HfZr3Ir4Ni4 (Cm)

HfZr3Ir4Ni4 was derived from HfIrCu (Cmcm) by replacing Cu by Ni, then replacing 75% of the Hf by Zr in an ordered pattern.

We optimised the atoms and lattice with plane-wave r2SCAN in our DFT code, keeping the symmetry. We then ran AM05 (VASP) on the result. For comparison we relaxed it with the hybrid HSE06 (our DFT code) and the machine-learned potential PET-OMat-S.

Computing times, on virtual CPUs of a shared AMD EPYC server
Method | k-points | One run
r2SCAN (our DFT code) | 7×5×5 | 3.1 min on 1 CPU
AM05 (VASP) | 7×5×5 | not given
r2SCAN-L (VASP) | 7×5×5 | not given
r2SCAN+rVV10 (our DFT code) | 7×5×5 | 2 min on 1 CPU
HSE06 (our DFT code) | 7×5×5 | 2 min on 8 CPUs
PET-OMat-S | n/a | under 1 s on 1 CPU
One run is the wall time to compute the 12-atom cell from scratch, at fixed geometry with those k-points, plus any analysis of its bands, orbitals and charges, which differs between methods.

The properties listed below are for a state with no moment on Ni. HSE06 tends to make a metal's bands too wide and its moments too large, so a GGA is often nearer to measurement. The density of states is a broadened average over interpolated bands, and can be 20% or more from the value at the Fermi level itself.

Property | r2SCAN | HSE06 | PET-OMat-S | AM05
Formation energy (eV/atom) | −0.676 | −0.685 | −0.653 | n/a
Volume per atom (Å³) | 15.79 | 15.70 | 16.01 | n/a
Bulk modulus (GPa) | n/a | n/a | 188 | n/a
Density of states within 0.4 eV of E_F (states/eV per atom) | 0.71 | 0.54 | n/a | 0.77

It has no band gap in r2SCAN. It has none in HSE06 either.

At 0 K, PET-OMat-S finds no imaginary vibration in a supercell of 24 atoms.

data_HfZr3Ir4Ni4
_symmetry_space_group_name_H-M 'Cm'
_symmetry_Int_Tables_number 8
_cell_length_a 8.349
_cell_length_b 10.035
_cell_length_c 4.981
_cell_angle_alpha 90
_cell_angle_beta 114.77
_cell_angle_gamma 90
loop_
_atom_site_label
_atom_site_fract_x
_atom_site_fract_y
_atom_site_fract_z
Ni1 0.1253 0.1248 0.0018
Ni2 0.1247 0.3754 0.9984
Zr1 0.4818 0.2502 0.4271
Hf1 0.2684 0 0.5718
Zr2 0.7678 0 0.5734
Ir1 0.329 0.249 0.8158
Ir2 0.4203 0 0.1829
Ir3 0.9218 0 0.1856